Relaxed structures: Zr2Ir3In2

In Zr2Ir3In2, every In atom was replaced by Al, Ga or Cd. Each began in the structure of Zr2Ir3In2, and the atoms and the lattice relaxed within its symmetry.

Zr2Ir3In2 (R-3m), relaxed in mBEEF (VASP):
{"group": "R-3m", "cell": {"a": 4.578, "c": 21.612}, "sites": [["In", "6c", 0, 0, 0.1301], ["Ir", "3a", 0, 0, 0], ["Ir", "6c", 0, 0, 0.2574], ["Zr", "6c", 0, 0, 0.3822]]}

Zr2Ir3Al2 (R-3m), relaxed in PBEsol (our DFT code):
{"group": "R-3m", "cell": {"a": 4.516, "c": 20.445}, "sites": [["Al", "6c", 0, 0, 0.1301], ["Ir", "3a", 0, 0, 0], ["Ir", "6c", 0, 0, 0.2513], ["Zr", "6c", 0, 0, 0.3868]]}

Zr2Ir3Al2 (R-3m), relaxed in mBEEF (VASP):
{"group": "R-3m", "cell": {"a": 4.513, "c": 20.317}, "sites": [["Al", "6c", 0, 0, 0.1298], ["Ir", "3a", 0, 0, 0], ["Ir", "6c", 0, 0, 0.2511], ["Zr", "6c", 0, 0, 0.3869]]}

Zr2Ir3Ga2 (R-3m), unstable to distortion according to a learned potential, relaxed in PBEsol (our DFT code):
{"group": "R-3m", "cell": {"a": 4.533, "c": 20.32}, "sites": [["Ga", "6c", 0, 0, 0.1284], ["Ir", "3a", 0, 0, 0], ["Ir", "6c", 0, 0, 0.2514], ["Zr", "6c", 0, 0, 0.3873]]}

Zr2Ir3Ga2 (R-3m), unstable to distortion according to a learned potential, relaxed in mBEEF (VASP):
{"group": "R-3m", "cell": {"a": 4.532, "c": 20.233}, "sites": [["Ga", "6c", 0, 0, 0.1283], ["Ir", "3a", 0, 0, 0], ["Ir", "6c", 0, 0, 0.2512], ["Zr", "6c", 0, 0, 0.3872]]}

Zr2Ir3Cd2 (R-3m), relaxed in mBEEF (VASP):
{"group": "R-3m", "cell": {"a": 4.556, "c": 21.629}, "sites": [["Cd", "6c", 0, 0, 0.132], ["Ir", "3a", 0, 0, 0], ["Ir", "6c", 0, 0, 0.2606], ["Zr", "6c", 0, 0, 0.3832]]}

Zr2Ir3Cd2 (R-3m), relaxed in HSE06 (our DFT code):
{"group": "R-3m", "cell": {"a": 4.578, "c": 21.728}, "sites": [["Cd", "6c", 0, 0, 0.1319], ["Ir", "3a", 0, 0, 0], ["Ir", "6c", 0, 0, 0.2608], ["Zr", "6c", 0, 0, 0.3831]]}

Zr2Ir3Al2 (R-3m), held on the lattice of Zr2Ir3In2, relaxed in r2SCAN (our DFT code):
{"group": "R-3m", "cell": {"a": 4.608, "c": 21.805}, "sites": [["Al", "6c", 0, 0, 0.1307], ["Ir", "3a", 0, 0, 0], ["Ir", "6c", 0, 0, 0.2506], ["Zr", "6c", 0, 0, 0.3844]]}

Zr2Ir3Al2 (R-3m), held on the lattice of Zr2Ir3In2, relaxed in PBEsol (our DFT code):
{"group": "R-3m", "cell": {"a": 4.577, "c": 21.702}, "sites": [["Al", "6c", 0, 0, 0.1303], ["Ir", "3a", 0, 0, 0], ["Ir", "6c", 0, 0, 0.2511], ["Zr", "6c", 0, 0, 0.384]]}

Zr2Ir3Al2 (R-3m), held on the lattice of Zr2Ir3In2, relaxed in mBEEF (VASP):
{"group": "R-3m", "cell": {"a": 4.577, "c": 21.614}, "sites": [["Al", "6c", 0, 0, 0.1301], ["Ir", "3a", 0, 0, 0], ["Ir", "6c", 0, 0, 0.2506], ["Zr", "6c", 0, 0, 0.3842]]}
